Relaxed structures: Zr4Mn

Superlattices of Zr4Mn and Zr4Ni were built with (110) interfaces. Each has n planes of Mn and then n of Ni, and n was varied. Each stands free: its atoms and lattice relaxed, so the two kinds of layer share one in-plane lattice. The two pure crystals are given unstrained, in the same structure.

Zr4Mn (I4/m), relaxed in PBEsol (VASP):
{"group": "I4/m", "cell": {"a": 7.779, "c": 3.229}, "sites": [["Mn", "2a", 0, 0, 0], ["Zr", "8h", 0.0829, 0.73, 0.5]]}

Zr4Mn (I4/m), relaxed in BEEF-vdW (VASP):
{"group": "I4/m", "cell": {"a": 7.901, "c": 3.281}, "sites": [["Mn", "2a", 0, 0, 0], ["Zr", "8h", 0.083, 0.7304, 0.5]]}

Zr8MnNi (C2/m), 1 + 1 superlattice, relaxed in PBEsol (VASP) (doubtful: the cells may differ in a second way, such as a distortion that only some of them made, so their differences needn't come from the stated change):
{"group": "C2/m", "cell": {"a": 11.126, "b": 3.225, "c": 10.914, "beta": 91.1}, "sites": [["Mn", "2d", 0, 0.5, 0.5], ["Ni", "2a", 0, 0, 0], ["Zr", "4i", 0.0896, 0, 0.3274], ["Zr", "4i", 0.0958, 0.5, 0.824], ["Zr", "4i", 0.1797, 0.5, 0.1005], ["Zr", "4i", 0.1806, 0, 0.5982]]}

Zr8MnNi (C2/m), 1 + 1 superlattice, relaxed in BEEF-vdW (VASP) (doubtful: the cells may differ in a second way, such as a distortion that only some of them made, so their differences needn't come from the stated change):
{"group": "C2/m", "cell": {"a": 11.304, "b": 3.277, "c": 11.08, "beta": 91.26}, "sites": [["Mn", "2d", 0, 0.5, 0.5], ["Ni", "2a", 0, 0, 0], ["Zr", "4i", 0.0893, 0, 0.3282], ["Zr", "4i", 0.0949, 0.5, 0.8241], ["Zr", "4i", 0.1808, 0, 0.5987], ["Zr", "4i", 0.1808, 0.5, 0.1009]]}

Zr8MnNi (C2/m), 2 + 2 superlattice, relaxed in r2SCAN (VASP) (doubtful: the cells may differ in a second way, such as a distortion that only some of them made, so their differences needn't come from the stated change):
{"group": "C2/m", "cell": {"a": 11.086, "b": 3.249, "c": 22.846, "beta": 90.57}, "sites": [["Mn", "4i", 0.2454, 0, 0.8772], ["Ni", "4i", 0.2194, 0, 0.3952], ["Zr", "4i", 0.0686, 0.5, 0.8306], ["Zr", "4i", 0.0756, 0, 0.0774], ["Zr", "4i", 0.086, 0, 0.5896], ["Zr", "4i", 0.0911, 0.5, 0.3264], ["Zr", "4i", 0.1359, 0.5, 0.4749], ["Zr", "4i", 0.1467, 0, 0.7169], ["Zr", "4i", 0.1566, 0.5, 0.9627], ["Zr", "4i", 0.164, 0, 0.2076]]}

Zr8MnNi (C2/m), 2 + 2 superlattice, relaxed in PBEsol (VASP) (doubtful: the cells may differ in a second way, such as a distortion that only some of them made, so their differences needn't come from the stated change):
{"group": "C2/m", "cell": {"a": 10.956, "b": 3.208, "c": 22.435, "beta": 90.75}, "sites": [["Mn", "4i", 0.2434, 0, 0.8773], ["Ni", "4i", 0.2225, 0, 0.3927], ["Zr", "4i", 0.0647, 0.5, 0.8292], ["Zr", "4i", 0.0739, 0, 0.076], ["Zr", "4i", 0.0819, 0, 0.5882], ["Zr", "4i", 0.0873, 0.5, 0.3245], ["Zr", "4i", 0.1384, 0.5, 0.4741], ["Zr", "4i", 0.1479, 0, 0.7161], ["Zr", "4i", 0.1556, 0.5, 0.9627], ["Zr", "4i", 0.1653, 0, 0.2069]]}

Zr8MnNi (C2/m), 2 + 2 superlattice, relaxed in BEEF-vdW (VASP) (doubtful: the cells may differ in a second way, such as a distortion that only some of them made, so their differences needn't come from the stated change):
{"group": "C2/m", "cell": {"a": 11.143, "b": 3.258, "c": 22.73, "beta": 90.78}, "sites": [["Mn", "4i", 0.2436, 0, 0.8772], ["Ni", "4i", 0.2225, 0, 0.3913], ["Zr", "4i", 0.0659, 0.5, 0.829], ["Zr", "4i", 0.0742, 0, 0.0764], ["Zr", "4i", 0.0814, 0, 0.5874], ["Zr", "4i", 0.0841, 0.5, 0.324], ["Zr", "4i", 0.1383, 0.5, 0.4736], ["Zr", "4i", 0.1502, 0, 0.7159], ["Zr", "4i", 0.1557, 0.5, 0.9628], ["Zr", "4i", 0.1646, 0, 0.2072]]}

Zr4Ni (I4/m), unstable to distortion according to a learned potential, relaxed in PBEsol (VASP) (doubtful: the cells may differ in a second way, such as a distortion that only some of them made, so their differences needn't come from the stated change):
{"group": "I4/m", "cell": {"a": 7.796, "c": 3.224}, "sites": [["Ni", "2a", 0, 0, 0], ["Zr", "8h", 0.0811, 0.7236, 0.5]]}

Zr4Ni (I4/m), unstable to distortion according to a learned potential, relaxed in BEEF-vdW (VASP) (doubtful: the cells may differ in a second way, such as a distortion that only some of them made, so their differences needn't come from the stated change):
{"group": "I4/m", "cell": {"a": 7.916, "c": 3.277}, "sites": [["Ni", "2a", 0, 0, 0], ["Zr", "8h", 0.0814, 0.7232, 0.5]]}
